Relaxed structures: Mg2Zn3O5

Shear strain was applied to Mg2Zn3O5 between [010] and [001]. The strain is the decrease of the right angle between them, in hundredths of a radian. Indices refer to the conventional cell of the ordered crystal (Cm). On the cubic axes of the simpler crystal in which Mg and Zn aren't told apart, [001] is of the type <111> and [010] is of the type <110>. Only the atoms relaxed in the strained cells.

Mg2Zn3O5 (Cm), +1.5% shear strain between [010] and [001], relaxed in PBEsol (VASP):
10
Lattice="-3.2398 -0.0243 0 1.5998 -2.6604 4.6432 1.6589 5.2202 4.6434" pbc="T T T"
O -0.001 -0.693 1.857
Zn -1.625 -0.041 2.788
O -1.6 1.936 2.778
Zn 0.016 2.6 3.715
O -1.62 -0.724 4.644
Mg 1.655 5.21 4.657
Zn -0.005 -0.041 5.554
O 0.018 1.928 5.575
Mg 1.634 2.553 6.501
O 1.638 1.918 8.364

Mg2Zn3O5 (Cm), +3% shear strain between [010] and [001], relaxed in PBEsol (VASP):
10
Lattice="-3.2398 -0.0486 0 1.5798 -2.6483 4.6432 1.698 5.2323 4.6434" pbc="T T T"
O -0.001 -0.693 1.858
Zn -1.63 -0.053 2.788
O -1.581 1.924 2.778
Zn 0.032 2.6 3.715
O -1.621 -0.736 4.644
Mg 1.69 5.223 4.657
Zn -0.01 -0.041 5.554
O 0.035 1.928 5.575
Mg 1.649 2.566 6.501
O 1.656 1.93 8.364

Mg2Zn3O5 (Cm), +4.5% shear strain between [010] and [001], relaxed in PBEsol (VASP):
10
Lattice="-3.2398 -0.0729 0 1.5597 -2.6361 4.6432 1.7371 5.2445 4.6434" pbc="T T T"
O -0.001 -0.693 1.858
Zn -1.634 -0.065 2.788
O -1.561 1.912 2.778
Zn 0.047 2.6 3.714
O -1.621 -0.748 4.644
Mg 1.726 5.235 4.657
Zn -0.015 -0.04 5.553
O 0.052 1.927 5.575
Mg 1.664 2.578 6.501
O 1.673 1.942 8.364
